Relaxed structures: C12H24N2S2

In C12H24N2S2, every S atom was replaced by Se or Te. Each began in the structure of C12H24N2S2, and the atoms and the lattice relaxed within its symmetry.

C12H24N2S2 (P-1), relaxed in HSE06+D3 (VASP):
{"group": "P-1", "cell": {"a": 4.631, "b": 6.09, "c": 13.972, "alpha": 93.09, "beta": 99.5, "gamma": 111.89}, "sites": [["C", "2i", 0.0908, 0.9483, 0.339], ["C", "2i", 0.2022, 0.2187, 0.1603], ["C", "2i", 0.3122, 0.2093, 0.3451], ["C", "2i", 0.4199, 0.7216, 0.5657], ["C", "2i", 0.4267, 0.4924, 0.0453], ["C", "2i", 0.4507, 0.2628, 0.2531], ["H", "2i", 0.0065, 0.9116, 0.4073], ["H", "2i", 0.0418, 0.0314, 0.1443], ["H", "2i", 0.0605, 0.3248, 0.168], ["H", "2i", 0.1178, 0.1033, 0.7198], ["H", "2i", 0.1757, 0.3205, 0.3529], ["H", "2i", 0.2149, 0.8311, 0.3262], ["H", "2i", 0.2579, 0.5355, 0.5604], ["H", "2i", 0.2814, 0.8318, 0.5694], ["H", "2i", 0.3834, 0.5508, 0.7374], ["H", "2i", 0.3963, 0.1589, 0.0375], ["H", "2i", 0.4121, 0.8465, 0.7563], ["H", "2i", 0.4892, 0.2536, 0.5019], ["N", "2i", 0.3458, 0.2823, 0.0763], ["S", "2i", 0.3771, 0.7237, 0.0977]]}

C12H24N2S2 (P-1), relaxed in r2SCAN+D3(BJ)-ATM+SOC (our DFT code):
{"group": "P-1", "cell": {"a": 4.609, "b": 6.049, "c": 13.967, "alpha": 79.83, "beta": 80.64, "gamma": 68.59}, "sites": [["C", "2i", 0.0321, 0.2107, 0.655], ["C", "2i", 0.0402, 0.7827, 0.1601], ["C", "2i", 0.1478, 0.7211, 0.4345], ["C", "2i", 0.199, 0.7373, 0.253], ["C", "2i", 0.2468, 0.9486, 0.6612], ["C", "2i", 0.3803, 0.5077, 0.045], ["H", "2i", 0.0109, 0.2541, 0.498], ["H", "2i", 0.102, 0.0292, 0.856], ["H", "2i", 0.1078, 0.8312, 0.6742], ["H", "2i", 0.1099, 0.3247, 0.8322], ["H", "2i", 0.1768, 0.3234, 0.6475], ["H", "2i", 0.2903, 0.8331, 0.4303], ["H", "2i", 0.304, 0.5346, 0.4399], ["H", "2i", 0.3452, 0.8488, 0.2438], ["H", "2i", 0.3551, 0.5505, 0.2619], ["H", "2i", 0.3583, 0.8442, 0.0373], ["H", "2i", 0.3969, 0.8974, 0.7202], ["H", "2i", 0.3987, 0.9125, 0.5929], ["N", "2i", 0.2678, 0.7195, 0.0759], ["S", "2i", 0.274, 0.2745, 0.0976]]}

C12H24N2Se2 (P-1), relaxed in rVV10 (our DFT code):
{"group": "P-1", "cell": {"a": 4.639, "b": 6.107, "c": 13.855, "alpha": 81.51, "beta": 83.13, "gamma": 70.14}, "sites": [["C", "2i", 0.0043, 0.7907, 0.1667], ["C", "2i", 0.0589, 0.5141, 0.0464], ["C", "2i", 0.1028, 0.2112, 0.6471], ["C", "2i", 0.13, 0.9522, 0.65], ["C", "2i", 0.1953, 0.2629, 0.7422], ["C", "2i", 0.2997, 0.2836, 0.5595], ["H", "2i", 0.0263, 0.0214, 0.8479], ["H", "2i", 0.0272, 0.1009, 0.2929], ["H", "2i", 0.0782, 0.917, 0.5796], ["H", "2i", 0.1395, 0.6799, 0.3615], ["H", "2i", 0.1778, 0.4488, 0.7361], ["H", "2i", 0.2279, 0.2613, 0.4898], ["H", "2i", 0.2428, 0.1586, 0.9612], ["H", "2i", 0.2484, 0.6947, 0.1769], ["H", "2i", 0.2845, 0.4679, 0.557], ["H", "2i", 0.3655, 0.8375, 0.6643], ["H", "2i", 0.4378, 0.1582, 0.7522], ["H", "2i", 0.4574, 0.8248, 0.436], ["N", "2i", 0.0704, 0.2783, 0.9211], ["Se", "2i", 0.3662, 0.2739, 0.1096]]}

C12H24N2Se2 (P-1), relaxed in r2SCAN+D3(BJ) (our DFT code):
{"group": "P-1", "cell": {"a": 4.658, "b": 6.131, "c": 13.838, "alpha": 81.64, "beta": 82.55, "gamma": 69.45}, "sites": [["C", "2i", 0.0032, 0.7892, 0.1652], ["C", "2i", 0.0592, 0.5135, 0.0462], ["C", "2i", 0.1017, 0.2165, 0.6492], ["C", "2i", 0.1284, 0.9603, 0.6514], ["C", "2i", 0.1939, 0.2649, 0.7439], ["C", "2i", 0.2999, 0.2855, 0.5621], ["H", "2i", 0.0303, 0.0904, 0.2923], ["H", "2i", 0.0312, 0.0242, 0.8488], ["H", "2i", 0.0809, 0.926, 0.581], ["H", "2i", 0.139, 0.673, 0.3586], ["H", "2i", 0.1752, 0.449, 0.7389], ["H", "2i", 0.2293, 0.2649, 0.4928], ["H", "2i", 0.2395, 0.1615, 0.9618], ["H", "2i", 0.2465, 0.6942, 0.1743], ["H", "2i", 0.2869, 0.4673, 0.5602], ["H", "2i", 0.3617, 0.8448, 0.6659], ["H", "2i", 0.4355, 0.1595, 0.7525], ["H", "2i", 0.4595, 0.8255, 0.4336], ["N", "2i", 0.0694, 0.2796, 0.9218], ["Se", "2i", 0.3615, 0.275, 0.1074]]}

C12H24N2Se2 (P-1), relaxed in r2SCAN+D3(BJ)-ATM+SOC (our DFT code):
{"group": "P-1", "cell": {"a": 4.684, "b": 6.158, "c": 13.868, "alpha": 81.75, "beta": 82.6, "gamma": 69.37}, "sites": [["C", "2i", 0.0024, 0.7886, 0.165], ["C", "2i", 0.0588, 0.5135, 0.0461], ["C", "2i", 0.1025, 0.2163, 0.6498], ["C", "2i", 0.1296, 0.9611, 0.6517], ["C", "2i", 0.1943, 0.2644, 0.7444], ["C", "2i", 0.2994, 0.285, 0.5629], ["H", "2i", 0.0275, 0.0895, 0.292], ["H", "2i", 0.0319, 0.0255, 0.849], ["H", "2i", 0.0814, 0.9274, 0.5814], ["H", "2i", 0.137, 0.6736, 0.358], ["H", "2i", 0.176, 0.4476, 0.7395], ["H", "2i", 0.2292, 0.264, 0.4938], ["H", "2i", 0.2385, 0.1629, 0.9618], ["H", "2i", 0.2444, 0.6939, 0.1743], ["H", "2i", 0.2856, 0.4662, 0.561], ["H", "2i", 0.3621, 0.8461, 0.6658], ["H", "2i", 0.4346, 0.159, 0.753], ["H", "2i", 0.461, 0.8252, 0.4328], ["N", "2i", 0.0693, 0.2803, 0.9219], ["Se", "2i", 0.3597, 0.2755, 0.1071]]}

C12H24N2Te2 (P-1), relaxed in rVV10 (our DFT code):
{"group": "P-1", "cell": {"a": 4.785, "b": 6.227, "c": 13.829, "alpha": 84.51, "beta": 85.56, "gamma": 73.86}, "sites": [["C", "2i", 0.0197, 0.2071, 0.8271], ["C", "2i", 0.0481, 0.5196, 0.0479], ["C", "2i", 0.1172, 0.2169, 0.6424], ["C", "2i", 0.139, 0.9664, 0.6395], ["C", "2i", 0.2091, 0.2688, 0.7398], ["C", "2i", 0.302, 0.2964, 0.5582], ["H", "2i", 0.0104, 0.0912, 0.3063], ["H", "2i", 0.0536, 0.0249, 0.8391], ["H", "2i", 0.0875, 0.9306, 0.5677], ["H", "2i", 0.1124, 0.6861, 0.3657], ["H", "2i", 0.1951, 0.4487, 0.7383], ["H", "2i", 0.2121, 0.7158, 0.1857], ["H", "2i", 0.2302, 0.2736, 0.4872], ["H", "2i", 0.2395, 0.174, 0.9594], ["H", "2i", 0.29, 0.4748, 0.5604], ["H", "2i", 0.3618, 0.8631, 0.6535], ["H", "2i", 0.439, 0.1763, 0.7499], ["H", "2i", 0.4678, 0.7999, 0.4378], ["N", "2i", 0.0801, 0.2831, 0.9179], ["Te", "2i", 0.3688, 0.2782, 0.1234]]}

C12H24N2Te2 (P-1), relaxed in r2SCAN+D3(BJ) (our DFT code):
{"group": "P-1", "cell": {"a": 4.763, "b": 6.341, "c": 13.848, "alpha": 84.31, "beta": 84.46, "gamma": 72.61}, "sites": [["C", "2i", 0.0158, 0.2138, 0.8296], ["C", "2i", 0.0495, 0.5176, 0.0474], ["C", "2i", 0.1115, 0.2247, 0.6458], ["C", "2i", 0.128, 0.9811, 0.6429], ["C", "2i", 0.2075, 0.2703, 0.742], ["C", "2i", 0.3002, 0.2963, 0.5611], ["H", "2i", 0.0223, 0.0716, 0.3021], ["H", "2i", 0.0492, 0.0357, 0.8417], ["H", "2i", 0.0733, 0.949, 0.5721], ["H", "2i", 0.1182, 0.674, 0.3606], ["H", "2i", 0.1967, 0.4453, 0.741], ["H", "2i", 0.217, 0.7062, 0.1818], ["H", "2i", 0.226, 0.2769, 0.4913], ["H", "2i", 0.2351, 0.1789, 0.96], ["H", "2i", 0.2934, 0.4695, 0.5631], ["H", "2i", 0.3515, 0.875, 0.6549], ["H", "2i", 0.4378, 0.1736, 0.7501], ["H", "2i", 0.47, 0.8047, 0.4361], ["N", "2i", 0.0771, 0.2874, 0.9188], ["Te", "2i", 0.367, 0.2765, 0.1201]]}

C12H24N2Te2 (P-1), relaxed in r2SCAN+D3(BJ)-ATM+SOC (our DFT code):
{"group": "P-1", "cell": {"a": 4.795, "b": 6.365, "c": 13.866, "alpha": 84.43, "beta": 84.55, "gamma": 72.55}, "sites": [["C", "2i", 0.0167, 0.2142, 0.8296], ["C", "2i", 0.0489, 0.5177, 0.0474], ["C", "2i", 0.1125, 0.2244, 0.6461], ["C", "2i", 0.1296, 0.9816, 0.643], ["C", "2i", 0.2071, 0.2704, 0.7422], ["C", "2i", 0.3, 0.2956, 0.5616], ["H", "2i", 0.0199, 0.0708, 0.3023], ["H", "2i", 0.0506, 0.0367, 0.8416], ["H", "2i", 0.0759, 0.9494, 0.5722], ["H", "2i", 0.1159, 0.6749, 0.3606], ["H", "2i", 0.1958, 0.4447, 0.7413], ["H", "2i", 0.2147, 0.7063, 0.182], ["H", "2i", 0.2268, 0.2755, 0.4918], ["H", "2i", 0.2341, 0.1799, 0.9599], ["H", "2i", 0.2924, 0.4683, 0.5636], ["H", "2i", 0.3516, 0.876, 0.6552], ["H", "2i", 0.4362, 0.1743, 0.7505], ["H", "2i", 0.4715, 0.8048, 0.4354], ["N", "2i", 0.0771, 0.2878, 0.9188], ["Te", "2i", 0.3651, 0.2771, 0.1201]]}
